Monoclinic Sr5B3O9F from first principles

Sr5B3O9F was derived from Ca5B3O9F (Cm) by replacing Ca by Sr.

Method
VASP relaxed the cell in r2SCAN, with PBE PAW potentials (B, O, F, Sr_sv), a 520 eV cutoff, Gaussian smearing of 0.02 eV. That geometry also served for the hybrid HSE06 (VASP). A copy was also relaxed with PBEsol (VASP).

Computing times, on virtual CPUs of a shared Intel Xeon server
Method | k-points | One run
r2SCAN (VASP) | 3×3×7 | not given
r2SCAN (GPAW) | 3×3×7 | 10 min on 8 CPUs
PBEsol (VASP) | 3×3×7 | not given
mBJ (VASP) | 3×3×7 | not given
HSE06 (VASP) | 2×2×4 | not given
One run is the wall time to compute the 18-atom cell from scratch, at fixed geometry with those k-points, plus any analysis of its bands, orbitals and charges, which differs between methods.

Structure
data_Sr5B3O9F
_symmetry_space_group_name_H-M 'Cm'
_symmetry_Int_Tables_number 8
_cell_length_a 8.51
_cell_length_b 16.72
_cell_length_c 3.824
_cell_angle_alpha 90
_cell_angle_beta 101.62
_cell_angle_gamma 90
loop_
_atom_site_label
_atom_site_fract_x
_atom_site_fract_y
_atom_site_fract_z
B1 0.644 0 0.3268
B2 0.0801 0.1949 0.9521
O1 0.8098 0 0.4126
O2 0.4472 0.3529 0.9491
O3 0.2295 0.1721 0.1431
O4 0.0662 0.2667 0.7663
O5 0.06 0.4283 0.2828
F1 0.1997 0 0.6052
Sr1 0.0001 0 0.0071
Sr2 0.387 0.1173 0.706
Sr3 0.2702 0.3206 0.3717

Properties
Method | Band gap (eV) | Formation energy (eV/atom) | Volume per atom (Å³) | Harmonic-mean electron mass (m_e)
r2SCAN | 4.37 | −3.205 | 14.80 | 0.526
HSE06 | 5.52 | n/a | n/a | n/a
PBEsol | 3.81 | −3.021 | 14.59 | 0.504

In r2SCAN the gap is nearly direct; the valence edge is mainly O p; the conduction edge is mainly O s and Sr s.

Stability
At 0 K, the machine-learned potential SevenNet-l3i5+D3(BJ) finds no imaginary vibration in a supercell of 72 atoms.